Relaxed structures: CoPt

In CoPt, every Co atom was replaced by Fe, Ni or Ir. Each began in the structure of CoPt, and the atoms and the lattice relaxed within its symmetry.

IrPt (Pm-3m), held on the lattice of CoPt, relaxed in PBEsol (VASP):
{"group": "Pm-3m", "cell": {"a": 2.968}, "sites": [["Ir", "1b", 0.5, 0.5, 0.5], ["Pt", "1a", 0, 0, 0]]}
